Relaxed structures: NbIr

The outermost plane of Nb on both faces of a (001) film of NbIr was replaced by V, Hf or Ta. The film has 8 atoms in its cell. They relaxed, at the in-plane lattice that an earlier step gave it.

A (001) film of NbIr, about 10 Å thick, relaxed in PBEsol:
8
Lattice="2.8197 0 0 0 4.5754 0 0 0 20.9656" pbc="T T F"
Nb 0.382 1.144 6.666
Ir 1.796 3.432 7.131
Ir 1.781 1.144 8.928
Nb 0.322 3.432 9.479
Nb 0.946 1.144 11.487
Ir 2.307 3.432 12.037
Ir 2.292 1.144 13.835
Nb 0.887 3.432 14.3

A (001) film of NbIr, about 10 Å thick, relaxed in r2SCAN (doubtful):
8
Lattice="2.8197 0 0 0 4.5754 0 0 0 20.9656" pbc="T T F"
Nb 2.749 1.144 6.599
Ir 1.34 3.432 7.056
Ir 1.34 1.144 8.888
Nb 2.749 3.432 9.426
Nb 1.339 1.144 11.54
Ir 2.749 3.432 12.078
Ir 2.748 1.144 13.909
Nb 1.339 3.432 14.367

A (001) film of NbIr, about 10 Å thick, with V for the outermost Nb, relaxed in PBEsol:
8
Lattice="2.8197 0 0 0 4.5754 0 0 0 20.6372" pbc="T T F"
V 0.361 1.144 6.661
Ir 1.776 3.432 7.003
Ir 1.765 1.144 8.735
Nb 0.294 3.432 9.33
Nb 0.974 1.144 11.308
Ir 2.323 3.432 11.902
Ir 2.312 1.144 13.634
V 0.908 3.432 13.976

A (001) film of NbIr, about 10 Å thick, with V for the outermost Nb, relaxed in r2SCAN:
8
Lattice="2.8197 0 0 0 4.5754 0 0 0 20.6372" pbc="T T F"
V 0.301 1.144 6.629
Ir 1.721 3.432 6.966
Ir 1.702 1.144 8.708
Nb 0.228 3.432 9.317
Nb 1.04 1.144 11.32
Ir 2.386 3.432 11.929
Ir 2.367 1.144 13.671
V 0.967 3.432 14.008

A (001) film of NbIr, about 10 Å thick, with Hf for the outermost Nb, relaxed in PBEsol:
8
Lattice="2.8197 0 0 0 4.5754 0 0 0 20.6372" pbc="T T F"
Hf 0.634 1.144 6.532
Ir 2.044 3.432 6.948
Ir 2.044 1.144 8.875
Nb 0.634 3.432 9.268
Nb 0.634 1.144 11.369
Ir 2.044 3.432 11.762
Ir 2.044 1.144 13.689
Hf 0.634 3.432 14.105

A (001) film of NbIr, about 10 Å thick, with Hf for the outermost Nb, relaxed in r2SCAN:
8
Lattice="2.8197 0 0 0 4.5754 0 0 0 20.6372" pbc="T T F"
Hf 0.634 1.144 6.494
Ir 2.044 3.432 6.91
Ir 2.044 1.144 8.854
Nb 0.634 3.432 9.244
Nb 0.634 1.144 11.393
Ir 2.044 3.432 11.783
Ir 2.044 1.144 13.727
Hf 0.634 3.432 14.144

A (001) film of NbIr, about 10 Å thick, with Ta for the outermost Nb, relaxed in PBEsol:
8
Lattice="2.8197 0 0 0 4.5754 0 0 0 20.6372" pbc="T T F"
Ta 0.435 1.144 6.526
Ir 1.848 3.432 6.945
Ir 1.835 1.144 8.777
Nb 0.378 3.432 9.308
Nb 0.891 1.144 11.329
Ir 2.253 3.432 11.86
Ir 2.241 1.144 13.692
Ta 0.834 3.432 14.112

A (001) film of NbIr, about 10 Å thick, with Ta for the outermost Nb, relaxed in r2SCAN:
8
Lattice="2.8197 0 0 0 4.5754 0 0 0 20.6372" pbc="T T F"
Ta 0.336 1.144 6.484
Ir 1.751 3.432 6.904
Ir 1.733 1.144 8.746
Nb 0.273 3.432 9.288
Nb 0.995 1.144 11.349
Ir 2.356 3.432 11.892
Ir 2.337 1.144 13.733
Ta 0.933 3.432 14.153
